Relaxed structures: In3SbBi2

Biaxial strain was applied to In3SbBi2 in the (001) plane. Positive strain is tensile. Indices refer to the conventional cell of the ordered crystal (Pmm2). On the tetragonal axes of the simpler crystal in which Sb and Bi aren't told apart, (001) is of the type {001}. The atoms and the rest of the lattice relaxed, so that the only stress is the imposed one.

In3SbBi2 (Pmm2), -2% biaxial strain in the (001) plane, relaxed in PBEsol (VASP):
{"group": "Pmm2", "cell": {"a": 4.708, "b": 14.404, "c": 5.024}, "sites": [["Bi", "1a", 0, 0, 0.6073], ["Bi", "1d", 0.5, 0.5, 0.3848], ["Bi", "2h", 0.5, 0.169, 0.3873], ["In", "1b", 0, 0.5, 0.9934], ["In", "1c", 0.5, 0, 0.0062], ["In", "2g", 0, 0.1679, 0.9919], ["In", "2h", 0.5, 0.3343, 0.9992], ["Sb", "2g", 0, 0.3344, 0.6259]]}

In3SbBi2 (Pmm2), -1% biaxial strain in the (001) plane, relaxed in PBEsol (VASP):
{"group": "Pmm2", "cell": {"a": 4.756, "b": 14.551, "c": 4.947}, "sites": [["Bi", "1a", 0, 0, 0.6051], ["Bi", "1d", 0.5, 0.5, 0.3868], ["Bi", "2h", 0.5, 0.1688, 0.3894], ["In", "1b", 0, 0.5, 0.9928], ["In", "1c", 0.5, 0, 0.0065], ["In", "2g", 0, 0.168, 0.9912], ["In", "2h", 0.5, 0.3343, 0.9998], ["Sb", "2g", 0, 0.3344, 0.624]]}

In3SbBi2 (Pmm2), +1% biaxial strain in the (001) plane, relaxed in PBEsol (VASP):
{"group": "Pmm2", "cell": {"a": 4.852, "b": 14.845, "c": 4.816}, "sites": [["Bi", "1a", 0, 0, 0.6024], ["Bi", "1d", 0.5, 0.5, 0.3886], ["Bi", "2h", 0.5, 0.1685, 0.3918], ["In", "1b", 0, 0.5, 0.992], ["In", "1c", 0.5, 0, 0.0069], ["In", "2g", 0, 0.1684, 0.9904], ["In", "2h", 0.5, 0.3342, 0.0006], ["Sb", "2g", 0, 0.3345, 0.6223]]}

In3SbBi2 (Pmm2), +2% biaxial strain in the (001) plane, relaxed in PBEsol (VASP):
{"group": "Pmm2", "cell": {"a": 4.9, "b": 14.992, "c": 4.745}, "sites": [["Bi", "1a", 0, 0, 0.5997], ["Bi", "1d", 0.5, 0.5, 0.3906], ["Bi", "2h", 0.5, 0.1684, 0.3948], ["In", "1b", 0, 0.5, 0.9915], ["In", "1c", 0.5, 0, 0.0076], ["In", "2g", 0, 0.1687, 0.9898], ["In", "2h", 0.5, 0.3342, 0.001], ["Sb", "2g", 0, 0.3347, 0.6198]]}

In3SbBi2 (Pmm2), +2% biaxial strain in the (001) plane, other dimensions held, relaxed in PBEsol (VASP):
{"group": "Pmm2", "cell": {"a": 4.9, "b": 14.992, "c": 4.879}, "sites": [["Bi", "1a", 0, 0, 0.6082], ["Bi", "1d", 0.5, 0.5, 0.3823], ["Bi", "2h", 0.5, 0.1682, 0.3853], ["In", "1b", 0, 0.5, 0.992], ["In", "1c", 0.5, 0, 0.0057], ["In", "2g", 0, 0.1683, 0.9907], ["In", "2h", 0.5, 0.3341, 0.0007], ["Sb", "2g", 0, 0.3344, 0.6291]]}
